Relaxed structures: Cs2SiF6

In Cs2SiF6, every Si atom was replaced by Ni or Ge. Each began in the structure of Cs2SiF6, and the atoms and the lattice relaxed within its symmetry.

Cs2NiF6 (Fm-3m), relaxed in LDA (GPAW):
{"group": "Fm-3m", "cell": {"a": 8.563}, "sites": [["Cs", "8c", 0.25, 0.25, 0.25], ["F", "24e", 0, 0, 0.2066], ["Ni", "4a", 0, 0, 0]]}

Cs2GeF6 (Fm-3m), relaxed in LDA (GPAW):
{"group": "Fm-3m", "cell": {"a": 8.657}, "sites": [["Cs", "8c", 0.25, 0.25, 0.25], ["F", "24e", 0, 0, 0.2089], ["Ge", "4a", 0, 0, 0]]}

Cs2GeF6 (Fm-3m), held on the lattice of Cs2SiF6, relaxed in r2SCAN (VASP):
{"group": "Fm-3m", "cell": {"a": 8.866}, "sites": [["Cs", "8c", 0.25, 0.25, 0.25], ["F", "24e", 0, 0, 0.2045], ["Ge", "4a", 0, 0, 0]]}

Cs2GeF6 (Fm-3m), held on the lattice of Cs2SiF6, relaxed in PBEsol (Quantum ESPRESSO):
{"group": "Fm-3m", "cell": {"a": 8.84}, "sites": [["Cs", "8c", 0.25, 0.25, 0.25], ["F", "24e", 0, 0, 0.2057], ["Ge", "4a", 0, 0, 0]]}

Cs2GeF6 (Fm-3m), held on the lattice of Cs2SiF6, relaxed in LDA (GPAW):
{"group": "Fm-3m", "cell": {"a": 8.577}, "sites": [["Cs", "8c", 0.25, 0.25, 0.25], ["F", "24e", 0, 0, 0.2107], ["Ge", "4a", 0, 0, 0]]}
